Computed properties of Ta5TiGa2C2 (Amm2)

This crystal was derived from Ti3GaC (Cmcm) by replacing 83.3% of the Ti by Zr in an ordered pattern, then replacing Zr by Ta.

The geometry is from r2SCAN (our DFT code, 500 eV cutoff) under symmetry constraints. Values from PBEsol (our DFT code) and the machine-learned potential MACE-MPA-0 follow a separate relaxation.

Computing times, on virtual CPUs of a shared AMD EPYC server
Method | k-points | One run
r2SCAN (our DFT code) | 9×9×4 | 1.8 min on 1 CPU
PBEsol (our DFT code) | 9×9×4 | 64 s on 1 CPU
r2SCAN+SOC (our DFT code) | 9×9×4 | 2.7 min on 2 CPUs
SCAN+rVV10 (VASP) | 9×9×4 | not given
HSE06 (our DFT code) | 9×9×4 | 62 s on 8 CPUs
MACE-MPA-0 | n/a | under 1 s on 1 CPU
PBEsol+DMFT (w2dynamics) | 12×12×4 | not given
One run is the wall time to compute the 10-atom cell from scratch, at fixed geometry with those k-points, plus any analysis of its bands, orbitals and charges, which differs between methods. DMFT's k-points and times are for primitive cells, which can have fewer atoms, and one run covers its bands and all the iterations of its loop.

The formation energy's elemental references include diamond-cubic C. The density of states is a broadened average over interpolated bands, and can be 20% or more from the value at the Fermi level itself.

Orthorhombic, Amm2 (No. 38), with a = 8.341 Å, b = 3.220 Å, c = 10.773 Å
C 4c (0.253, 0, 0.0009)
Ti 2b (1/2, 0, 0.0490)
Ta 2a (0, 0, 0.9506), 4c (0.302, 0, 0.3683), 4c (0.198, 0, 0.6322)
Ga 2b (1/2, 0, 0.7399), 2a (0, 0, 0.2576)

Property | Method and value
Formation energy (eV/atom) | r2SCAN gives −0.624, PBEsol gives −0.587, MACE-MPA-0 gives −0.524
Volume per atom (Å³) | r2SCAN gives 14.47, PBEsol gives 14.27, MACE-MPA-0 gives 14.50
Bulk modulus (GPa) | r2SCAN gives 222, PBEsol gives 221, MACE-MPA-0 gives 206
Density of states at E_F (states/eV per atom) | r2SCAN gives 0.40, PBEsol gives 0.45
Shear modulus (GPa) | r2SCAN gives 111, PBEsol gives 106, MACE-MPA-0 gives 88
Debye temperature from elasticity (K) | r2SCAN gives 401, PBEsol gives 392, MACE-MPA-0 gives 358

It has no band gap in r2SCAN, and the states at the Fermi level are mainly Ta d. It has none in HSE06 either. Dynamical mean-field theory (PBEsol+DMFT in w2dynamics; U = 3.7 eV and J = 0.57 eV on Ti d) describes the paramagnet at 600 K. Such results depend on U and J. The paramagnet is a Fermi liquid. It has a mass enhancement of 1.0 and no large unscreened d moment.

At 0 K, PBEsol finds no imaginary vibration at the zone centre.